Relaxed structures: Ca2Cu4GaSi3

One point defect at a time was put into Ca2Cu4GaSi3: Ca vacancy; Ca-on-Cu antisite (site 1 of 3). The perfect cell has 30 atoms. Its lattice was held, and the atoms relaxed.

Ca2Cu4GaSi3 (P-4m2), relaxed in r2SCAN:
{"group": "P-4m2", "cell": {"a": 4.016, "c": 10.077}, "sites": [["Ca", "2g", 0, 0.5, 0.7566], ["Cu", "1a", 0, 0, 0], ["Cu", "1b", 0.5, 0.5, 0], ["Cu", "2g", 0, 0.5, 0.3621], ["Ga", "1c", 0.5, 0.5, 0.5], ["Si", "1d", 0, 0, 0.5], ["Si", "2g", 0, 0.5, 0.1278]]}

Ca2Cu4GaSi3 (P-4m2), relaxed in PBEsol:
{"group": "P-4m2", "cell": {"a": 3.959, "c": 10.167}, "sites": [["Ca", "2g", 0, 0.5, 0.7559], ["Cu", "1a", 0, 0, 0], ["Cu", "1b", 0.5, 0.5, 0], ["Cu", "2g", 0, 0.5, 0.3602], ["Ga", "1c", 0.5, 0.5, 0.5], ["Si", "1d", 0, 0, 0.5], ["Si", "2g", 0, 0.5, 0.1296]]}

Ca2Cu4GaSi3 (P-4m2), relaxed in r2SCAN+SOC:
{"group": "P-4m2", "cell": {"a": 4.012, "c": 10.094}, "sites": [["Ca", "2g", 0, 0.5, 0.7565], ["Cu", "1a", 0, 0, 0], ["Cu", "1b", 0.5, 0.5, 0], ["Cu", "2g", 0, 0.5, 0.362], ["Ga", "1c", 0.5, 0.5, 0.5], ["Si", "1d", 0, 0, 0.5], ["Si", "2g", 0, 0.5, 0.1279]]}

A neutral Ca vacancy in Ca2Cu4GaSi3 (P-4m2), 30-atom cell, relaxed in r2SCAN:
29
Lattice="4.016 4.016 0 -8.0321 4.016 0 0 0 10.0771" pbc="T T T"
Cu -0.012 0.018 0.008
Cu -1.989 1.998 0.009
Cu 1.989 2.018 0.009
Cu -4.016 4.016 0.013
Cu 0.012 3.998 0.008
Cu -2.008 6.024 0.005
Si -6.048 4.038 1.294
Si -1.984 3.994 1.294
Si 2.008 4.016 1.297
Ca -4.014 6.025 2.458
Ca -0.002 6.023 2.458
Cu -6.04 4.018 3.65
Cu -1.992 4.014 3.65
Cu 2.008 4.016 3.628
Ga -1.983 2.004 5.006
Ga 1.983 2.012 5.006
Si -4.016 4.016 5.043
Si 0.007 4.016 5.021
Si 4.009 4.016 5.021
Ga -2.008 6.024 5.046
Cu -4.01 2.004 6.429
Cu 0 2.008 6.427
Cu -4.022 6.028 6.429
Ca -6.02 4.01 7.623
Ca -2.012 4.022 7.623
Ca 2.008 4.016 7.614
Si -4.013 2.008 8.807
Si 0 2.008 8.785
Si -4.019 6.024 8.807

A neutral Ca vacancy in Ca2Cu4GaSi3 (P-4m2), 30-atom cell, relaxed in PBEsol:
29
Lattice="3.9593 3.9593 0 -7.9187 3.9593 0 0 0 10.1671" pbc="T T T"
Cu -0.016 0.011 0.001
Cu -1.968 1.966 0.003
Cu 1.968 1.993 0.003
Cu 0.016 3.949 0.001
Cu -3.959 3.959 0.016
Cu -1.98 5.939 0.009
Si -1.945 3.927 1.322
Si -5.974 3.992 1.322
Si 1.98 3.959 1.332
Ca -3.964 1.984 2.481
Ca -3.955 5.935 2.481
Cu 1.98 3.959 3.648
Cu -5.961 3.965 3.663
Cu -1.958 3.953 3.663
Ga -1.962 1.976 5.057
Ga 1.962 1.983 5.057
Si -3.959 3.959 5.085
Si 0.007 3.964 5.071
Si 3.952 3.954 5.071
Ga -1.98 5.939 5.088
Cu -3.958 1.98 6.506
Cu 0 1.98 6.499
Cu -3.961 5.939 6.506
Ca -5.935 3.954 7.691
Ca -1.984 3.965 7.691
Ca 1.98 3.959 7.677
Si 0 1.98 8.847
Si -3.959 1.982 8.865
Si -3.96 5.937 8.865

A neutral Ca vacancy in Ca2Cu4GaSi3 (P-4m2), 30-atom cell, relaxed in r2SCAN+SOC:
29
Lattice="4.0122 4.0122 0 -8.0243 4.0122 0 0 0 10.0936" pbc="T T T"
Cu -0.012 0.017 0.007
Cu -1.988 1.996 0.009
Cu 1.988 2.016 0.009
Cu -4.012 4.012 0.012
Cu 0.012 3.995 0.007
Cu -2.006 6.018 0.004
Si -6.043 4.035 1.298
Si -1.981 3.99 1.298
Si 2.006 4.012 1.301
Ca -4.011 6.019 2.463
Ca -0.001 6.017 2.463
Cu 2.006 4.012 3.634
Cu -6.035 4.014 3.654
Cu -1.99 4.01 3.654
Ga -1.98 2.002 5.015
Ga 1.98 2.01 5.015
Si 0.007 4.012 5.03
Si 4.005 4.012 5.03
Si -4.012 4.012 5.051
Ga -2.006 6.018 5.054
Cu -4.006 2.003 6.439
Cu 0 2.006 6.439
Cu -4.019 6.022 6.439
Ca -6.014 4.006 7.636
Ca -2.01 4.018 7.636
Ca 2.006 4.012 7.626
Si -4.008 2.006 8.818
Si 0 2.006 8.798
Si -4.016 6.019 8.818

A neutral Ca-on-Cu antisite (site 1 of 3) in Ca2Cu4GaSi3 (P-4m2), 30-atom cell, relaxed in r2SCAN:
{"group": "C222", "cell": {"a": 5.68, "b": 17.039, "c": 10.077}, "sites": [["Ca", "2a", 0, 0, 0], ["Ca", "4k", 0.25, 0.25, 0.7519], ["Ca", "8l", 0.2446, 0.0847, 0.2565], ["Cu", "2b", 0, 0.5, 0], ["Cu", "4g", 0, 0.1689, 0], ["Cu", "4g", 0, 0.329, 0], ["Cu", "4k", 0.25, 0.25, 0.362], ["Cu", "8l", 0.2485, 0.4156, 0.6308], ["Ga", "2c", 0, 0.5, 0.5], ["Ga", "4h", 0, 0.1687, 0.5], ["Si", "2d", 0, 0, 0.5], ["Si", "4h", 0, 0.3302, 0.5], ["Si", "4k", 0.25, 0.25, 0.1308], ["Si", "8l", 0.2164, 0.4069, 0.8568]]}

A neutral Ca-on-Cu antisite (site 1 of 3) in Ca2Cu4GaSi3 (P-4m2), 30-atom cell, relaxed in PBEsol:
{"group": "C222", "cell": {"a": 5.599, "b": 16.798, "c": 10.167}, "sites": [["Ca", "2a", 0, 0, 0], ["Ca", "4k", 0.25, 0.25, 0.7515], ["Ca", "8l", 0.2433, 0.0843, 0.2564], ["Cu", "2b", 0, 0.5, 0], ["Cu", "4g", 0, 0.1691, 0], ["Cu", "4g", 0, 0.3295, 0], ["Cu", "4k", 0.25, 0.25, 0.3602], ["Cu", "8l", 0.2481, 0.4156, 0.6327], ["Ga", "2c", 0, 0.5, 0.5], ["Ga", "4h", 0, 0.1686, 0.5], ["Si", "2d", 0, 0, 0.5], ["Si", "4h", 0, 0.3307, 0.5], ["Si", "4k", 0.25, 0.25, 0.132], ["Si", "8l", 0.2169, 0.407, 0.8559]]}

A neutral Ca-on-Cu antisite (site 1 of 3) in Ca2Cu4GaSi3 (P-4m2), 30-atom cell, relaxed in r2SCAN+SOC:
{"group": "C222", "cell": {"a": 5.674, "b": 17.022, "c": 10.094}, "sites": [["Ca", "2a", 0, 0, 0], ["Ca", "4k", 0.25, 0.25, 0.7519], ["Ca", "8l", 0.2444, 0.0847, 0.2565], ["Cu", "2b", 0, 0.5, 0], ["Cu", "4g", 0, 0.1689, 0], ["Cu", "4g", 0, 0.3291, 0], ["Cu", "4k", 0.25, 0.25, 0.3619], ["Cu", "8l", 0.2483, 0.4156, 0.631], ["Ga", "2c", 0, 0.5, 0.5], ["Ga", "4h", 0, 0.1687, 0.5], ["Si", "2d", 0, 0, 0.5], ["Si", "4h", 0, 0.3302, 0.5], ["Si", "4k", 0.25, 0.25, 0.1309], ["Si", "8l", 0.2164, 0.407, 0.8567]]}
